La3In2 (I4/mmm)

La3In2 was modelled from La3Zn2 (I4/mmm) by replacing Zn by Cd, then replacing Cd by In.

The geometry is from r2SCAN (our DFT code, 500 eV cutoff) under symmetry constraints. Values from the hybrid HSE06 (our DFT code), PBEsol (our DFT code) and MS0 (VASP) follow a separate relaxation.

Computing times, on virtual CPUs of a shared AMD EPYC server
Method | k-points | One run
r2SCAN (our DFT code) | 10×10×10 | 61 s on 1 CPU
PBEsol (our DFT code) | 10×10×10 | 41 s on 1 CPU
r2SCAN+SOC (our DFT code) | 10×10×10 | 73 s on 2 CPUs
MS0 (VASP) | 10×10×10 | not given
HSE06 (our DFT code) | 8×8×8 | 48 s on 8 CPUs
HSEsol (our DFT code) | 8×8×8 | 42 s on 8 CPUs
One run is the wall time to compute the 5-atom cell from scratch, at fixed geometry with those k-points, plus any analysis of its bands, orbitals and charges, which differs between methods.

HSE06 tends to make a metal's bands too wide and its moments too large, so a GGA is often nearer to measurement. MS0 is the first meta-GGA “made simple”. The density of states is a broadened average over interpolated bands, and can be 20% or more from the value at the Fermi level itself.

data_La3In2
_symmetry_space_group_name_H-M 'I4/mmm'
_symmetry_Int_Tables_number 139
_cell_length_a 4.025
_cell_length_b 4.025
_cell_length_c 19.736
_cell_angle_alpha 90
_cell_angle_beta 90
_cell_angle_gamma 90
loop_
_atom_site_label
_atom_site_fract_x
_atom_site_fract_y
_atom_site_fract_z
In1 0 0 0.3983
La1 0 0 0
La2 0 0 0.1927

Property | r2SCAN | HSE06 | PBEsol | MS0
Formation energy (eV/atom) | −0.477 | −0.452 | −0.391 | −0.455
Volume per atom (Å³) | 31.98 | 32.52 | 30.07 | 31.02
Bulk modulus (GPa) | n/a | 35 | n/a | n/a
Density of states at E_F (states/eV per atom) | 1.24 | 1.21 | 1.24 | 1.24
Highest phonon at Γ (cm⁻¹) | 109 | 106 | 111 | n/a

It has no band gap in r2SCAN, and the states at the Fermi level are mainly La d. It has none in HSE06 or HSEsol either. The machine-learned potential PET-OMAD-S has no result, as it relaxes the parent to another structure.

At 0 K, r2SCAN finds no imaginary vibration at the zone centre, though PBEsol finds almost no stiffness against one strain.